Relaxed structures: In4NAs2P

In In4NAs2P, every In atom was replaced by Al or Ga. Each began in the structure of In4NAs2P, and the atoms and the lattice relaxed within its symmetry.

In4NAs2P (R3m), relaxed in r2SCAN+SOC (our DFT code):
{"group": "R3m", "cell": {"a": 4.088, "c": 40.379}, "sites": [["As", "3a", 0, 0, 0.5038], ["As", "3a", 0, 0, 0.9948], ["In", "3a", 0, 0, 0.1964], ["In", "3a", 0, 0, 0.4389], ["In", "3a", 0, 0, 0.6868], ["In", "3a", 0, 0, 0.9295], ["N", "3a", 0, 0, 0.25], ["P", "3a", 0, 0, 0.7498]]}

In4NAs2P (R3m), relaxed in MS-B86bl (VASP):
{"group": "R3m", "cell": {"a": 4.118, "c": 40.627}, "sites": [["As", "3a", 0, 0, 0.0051], ["As", "3a", 0, 0, 0.4962], ["In", "3a", 0, 0, 0.0707], ["In", "3a", 0, 0, 0.3132], ["In", "3a", 0, 0, 0.5611], ["In", "3a", 0, 0, 0.8037], ["N", "3a", 0, 0, 0.75], ["P", "3a", 0, 0, 0.2501]]}

In4NAs2P (R3m), relaxed in HSE12s (our DFT code):
{"group": "R3m", "cell": {"a": 4.078, "c": 40.247}, "sites": [["As", "3a", 0, 0, 0.0052], ["As", "3a", 0, 0, 0.4961], ["In", "3a", 0, 0, 0.0704], ["In", "3a", 0, 0, 0.3133], ["In", "3a", 0, 0, 0.5611], ["In", "3a", 0, 0, 0.8036], ["N", "3a", 0, 0, 0.7502], ["P", "3a", 0, 0, 0.2502]]}

Al4NAs2P (R3m), unstable to distortion according to a learned potential, relaxed in r2SCAN (our DFT code):
{"group": "R3m", "cell": {"a": 3.763, "c": 37.061}, "sites": [["Al", "3a", 0, 0, 0.1981], ["Al", "3a", 0, 0, 0.4393], ["Al", "3a", 0, 0, 0.6862], ["Al", "3a", 0, 0, 0.9286], ["As", "3a", 0, 0, 0.505], ["As", "3a", 0, 0, 0.994], ["N", "3a", 0, 0, 0.2489], ["P", "3a", 0, 0, 0.7499]]}

Al4NAs2P (R3m), unstable to distortion according to a learned potential, relaxed in PBEsol (our DFT code):
{"group": "R3m", "cell": {"a": 3.754, "c": 37.109}, "sites": [["Al", "3a", 0, 0, 0.0717], ["Al", "3a", 0, 0, 0.3138], ["Al", "3a", 0, 0, 0.5607], ["Al", "3a", 0, 0, 0.8016], ["As", "3a", 0, 0, 0.0063], ["As", "3a", 0, 0, 0.495], ["N", "3a", 0, 0, 0.7508], ["P", "3a", 0, 0, 0.2502]]}

Al4NAs2P (R3m), unstable to distortion according to a learned potential, relaxed in r2SCAN+SOC (our DFT code):
{"group": "R3m", "cell": {"a": 3.762, "c": 37.063}, "sites": [["Al", "3a", 0, 0, 0.1981], ["Al", "3a", 0, 0, 0.4393], ["Al", "3a", 0, 0, 0.6862], ["Al", "3a", 0, 0, 0.9286], ["As", "3a", 0, 0, 0.505], ["As", "3a", 0, 0, 0.994], ["N", "3a", 0, 0, 0.2489], ["P", "3a", 0, 0, 0.7499]]}

Al4NAs2P (R3m), unstable to distortion according to a learned potential, relaxed in MS-B86bl (VASP):
{"group": "R3m", "cell": {"a": 3.79, "c": 37.258}, "sites": [["Al", "3a", 0, 0, 0.0716], ["Al", "3a", 0, 0, 0.3138], ["Al", "3a", 0, 0, 0.5609], ["Al", "3a", 0, 0, 0.8018], ["As", "3a", 0, 0, 0.006], ["As", "3a", 0, 0, 0.4949], ["N", "3a", 0, 0, 0.751], ["P", "3a", 0, 0, 0.2501]]}

Al4NAs2P (R3m), unstable to distortion according to a learned potential, relaxed in HSE06 (our DFT code):
{"group": "R3m", "cell": {"a": 3.759, "c": 37.082}, "sites": [["Al", "3a", 0, 0, 0.0715], ["Al", "3a", 0, 0, 0.3138], ["Al", "3a", 0, 0, 0.5607], ["Al", "3a", 0, 0, 0.8018], ["As", "3a", 0, 0, 0.0061], ["As", "3a", 0, 0, 0.4949], ["N", "3a", 0, 0, 0.7511], ["P", "3a", 0, 0, 0.2501]]}

Al4NAs2P (R3m), unstable to distortion according to a learned potential, relaxed in HSE12s (our DFT code):
{"group": "R3m", "cell": {"a": 3.752, "c": 37.027}, "sites": [["Al", "3a", 0, 0, 0.0715], ["Al", "3a", 0, 0, 0.3138], ["Al", "3a", 0, 0, 0.5607], ["Al", "3a", 0, 0, 0.8017], ["As", "3a", 0, 0, 0.0062], ["As", "3a", 0, 0, 0.4949], ["N", "3a", 0, 0, 0.7512], ["P", "3a", 0, 0, 0.2501]]}

Al4NAs2P (R3m), unstable to distortion according to a learned potential, relaxed in LDA (CP2K):
{"group": "R3m", "cell": {"a": 3.727, "c": 36.805}, "sites": [["Al", "3a", 0, 0, 0.0716], ["Al", "3a", 0, 0, 0.3138], ["Al", "3a", 0, 0, 0.5607], ["Al", "3a", 0, 0, 0.8018], ["As", "3a", 0, 0, 0.0061], ["As", "3a", 0, 0, 0.495], ["N", "3a", 0, 0, 0.751], ["P", "3a", 0, 0, 0.2501]]}

Ga4NAs2P (R3m), unstable to distortion according to a learned potential, relaxed in r2SCAN (our DFT code):
{"group": "R3m", "cell": {"a": 3.786, "c": 37.088}, "sites": [["As", "3a", 0, 0, 0.0047], ["As", "3a", 0, 0, 0.4958], ["Ga", "3a", 0, 0, 0.0705], ["Ga", "3a", 0, 0, 0.3133], ["Ga", "3a", 0, 0, 0.5614], ["Ga", "3a", 0, 0, 0.8033], ["N", "3a", 0, 0, 0.7509], ["P", "3a", 0, 0, 0.25]]}

Ga4NAs2P (R3m), unstable to distortion according to a learned potential, relaxed in PBEsol (our DFT code):
{"group": "R3m", "cell": {"a": 3.775, "c": 37.125}, "sites": [["As", "3a", 0, 0, 0.504], ["As", "3a", 0, 0, 0.9951], ["Ga", "3a", 0, 0, 0.197], ["Ga", "3a", 0, 0, 0.4386], ["Ga", "3a", 0, 0, 0.6868], ["Ga", "3a", 0, 0, 0.9292], ["N", "3a", 0, 0, 0.2493], ["P", "3a", 0, 0, 0.7499]]}

Ga4NAs2P (R3m), unstable to distortion according to a learned potential, relaxed in r2SCAN+SOC (our DFT code):
{"group": "R3m", "cell": {"a": 3.786, "c": 37.086}, "sites": [["As", "3a", 0, 0, 0.0047], ["As", "3a", 0, 0, 0.4958], ["Ga", "3a", 0, 0, 0.0705], ["Ga", "3a", 0, 0, 0.3133], ["Ga", "3a", 0, 0, 0.5614], ["Ga", "3a", 0, 0, 0.8033], ["N", "3a", 0, 0, 0.7509], ["P", "3a", 0, 0, 0.25]]}

Ga4NAs2P (R3m), unstable to distortion according to a learned potential, relaxed in MS-B86bl (VASP):
{"group": "R3m", "cell": {"a": 3.815, "c": 37.309}, "sites": [["As", "3a", 0, 0, 0.0047], ["As", "3a", 0, 0, 0.4957], ["Ga", "3a", 0, 0, 0.0707], ["Ga", "3a", 0, 0, 0.3134], ["Ga", "3a", 0, 0, 0.5613], ["Ga", "3a", 0, 0, 0.8032], ["N", "3a", 0, 0, 0.7509], ["P", "3a", 0, 0, 0.2499]]}

Ga4NAs2P (R3m), unstable to distortion according to a learned potential, relaxed in HSE06 (our DFT code):
{"group": "R3m", "cell": {"a": 3.791, "c": 37.15}, "sites": [["As", "3a", 0, 0, 0.0049], ["As", "3a", 0, 0, 0.4957], ["Ga", "3a", 0, 0, 0.0706], ["Ga", "3a", 0, 0, 0.3133], ["Ga", "3a", 0, 0, 0.5613], ["Ga", "3a", 0, 0, 0.8033], ["N", "3a", 0, 0, 0.7509], ["P", "3a", 0, 0, 0.25]]}

Ga4NAs2P (R3m), unstable to distortion according to a learned potential, relaxed in LDA (CP2K):
{"group": "R3m", "cell": {"a": 3.751, "c": 36.909}, "sites": [["As", "3a", 0, 0, 0.504], ["As", "3a", 0, 0, 0.9952], ["Ga", "3a", 0, 0, 0.1969], ["Ga", "3a", 0, 0, 0.4386], ["Ga", "3a", 0, 0, 0.6868], ["Ga", "3a", 0, 0, 0.9293], ["N", "3a", 0, 0, 0.2493], ["P", "3a", 0, 0, 0.7499]]}
